Relaxed structures: YSi

In YSi, every Y atom was replaced by Sc, Ti or Ta. Each began in the structure of YSi, and the atoms and the lattice relaxed within its symmetry.

YSi (Cmcm), relaxed in AM05 (VASP):
{"group": "Cmcm", "cell": {"a": 4.232, "b": 10.453, "c": 3.803}, "sites": [["Si", "4c", 0, 0.4241, 0.25], ["Y", "4c", 0, 0.1404, 0.25]]}

YSi (Cmcm), relaxed in r2SCAN+rVV10+SOC (our DFT code):
{"group": "Cmcm", "cell": {"a": 4.275, "b": 10.532, "c": 3.833}, "sites": [["Si", "4c", 0, 0.4241, 0.25], ["Y", "4c", 0, 0.1405, 0.25]]}

ScSi (Cmcm), relaxed in AM05 (VASP):
{"group": "Cmcm", "cell": {"a": 3.95, "b": 9.823, "c": 3.635}, "sites": [["Sc", "4c", 0, 0.1391, 0.25], ["Si", "4c", 0, 0.4188, 0.25]]}

ScSi (Cmcm), relaxed in r2SCAN+rVV10+SOC (our DFT code):
{"group": "Cmcm", "cell": {"a": 3.984, "b": 9.872, "c": 3.655}, "sites": [["Sc", "4c", 0, 0.1391, 0.25], ["Si", "4c", 0, 0.419, 0.25]]}

TiSi (Cmcm), relaxed in AM05 (VASP):
{"group": "Cmcm", "cell": {"a": 3.464, "b": 9.32, "c": 3.583}, "sites": [["Si", "4c", 0, 0.4169, 0.75], ["Ti", "4c", 0, 0.1445, 0.75]]}

TiSi (Cmcm), relaxed in r2SCAN+rVV10+SOC (our DFT code):
{"group": "Cmcm", "cell": {"a": 3.499, "b": 9.349, "c": 3.588}, "sites": [["Si", "4c", 0, 0.4171, 0.75], ["Ti", "4c", 0, 0.1443, 0.75]]}

TiSi (Cmcm), relaxed in OFR2 (VASP):
{"group": "Cmcm", "cell": {"a": 3.497, "b": 9.33, "c": 3.586}, "sites": [["Si", "4c", 0, 0.4164, 0.75], ["Ti", "4c", 0, 0.1439, 0.75]]}

TiSi (Cmcm), relaxed in HSE06 (our DFT code):
{"group": "Cmcm", "cell": {"a": 3.494, "b": 9.328, "c": 3.576}, "sites": [["Si", "4c", 0, 0.4165, 0.75], ["Ti", "4c", 0, 0.1444, 0.75]]}

TaSi (Cmcm), relaxed in AM05 (VASP):
{"group": "Cmcm", "cell": {"a": 3.44, "b": 9.259, "c": 3.752}, "sites": [["Si", "4c", 0, 0.4209, 0.75], ["Ta", "4c", 0, 0.1429, 0.75]]}

TaSi (Cmcm), relaxed in r2SCAN+rVV10+SOC (our DFT code):
{"group": "Cmcm", "cell": {"a": 3.462, "b": 9.25, "c": 3.751}, "sites": [["Si", "4c", 0, 0.421, 0.75], ["Ta", "4c", 0, 0.1426, 0.75]]}

TaSi (Cmcm), relaxed in OFR2 (VASP):
{"group": "Cmcm", "cell": {"a": 3.458, "b": 9.247, "c": 3.759}, "sites": [["Si", "4c", 0, 0.4207, 0.75], ["Ta", "4c", 0, 0.1424, 0.75]]}

TaSi (Cmcm), relaxed in LDA (SIESTA):
{"group": "Cmcm", "cell": {"a": 3.428, "b": 9.213, "c": 3.723}, "sites": [["Si", "4c", 0, 0.4201, 0.75], ["Ta", "4c", 0, 0.1428, 0.75]]}

ScSi (Cmcm), held on the lattice of YSi, relaxed in r2SCAN (our DFT code):
{"group": "Cmcm", "cell": {"a": 4.286, "b": 10.56, "c": 3.841}, "sites": [["Sc", "4c", 0, 0.1358, 0.25], ["Si", "4c", 0, 0.4202, 0.25]]}

ScSi (Cmcm), held on the lattice of YSi, relaxed in PBEsol (our DFT code):
{"group": "Cmcm", "cell": {"a": 4.235, "b": 10.456, "c": 3.806}, "sites": [["Sc", "4c", 0, 0.1359, 0.25], ["Si", "4c", 0, 0.4196, 0.25]]}

ScSi (Cmcm), held on the lattice of YSi, relaxed in AM05 (VASP):
{"group": "Cmcm", "cell": {"a": 4.232, "b": 10.453, "c": 3.803}, "sites": [["Sc", "4c", 0, 0.1359, 0.25], ["Si", "4c", 0, 0.4201, 0.25]]}

ScSi (Cmcm), held on the lattice of YSi, relaxed in r2SCAN+rVV10+SOC (our DFT code):
{"group": "Cmcm", "cell": {"a": 4.275, "b": 10.532, "c": 3.833}, "sites": [["Sc", "4c", 0, 0.1361, 0.25], ["Si", "4c", 0, 0.42, 0.25]]}

ScSi (Cmcm), held on the lattice of YSi, relaxed in OFR2 (VASP):
{"group": "Cmcm", "cell": {"a": 4.25, "b": 10.491, "c": 3.823}, "sites": [["Sc", "4c", 0, 0.136, 0.25], ["Si", "4c", 0, 0.4193, 0.25]]}

ScSi (Cmcm), held on the lattice of YSi, relaxed in HSE06 (our DFT code):
{"group": "Cmcm", "cell": {"a": 4.273, "b": 10.547, "c": 3.822}, "sites": [["Sc", "4c", 0, 0.1358, 0.25], ["Si", "4c", 0, 0.4197, 0.25]]}
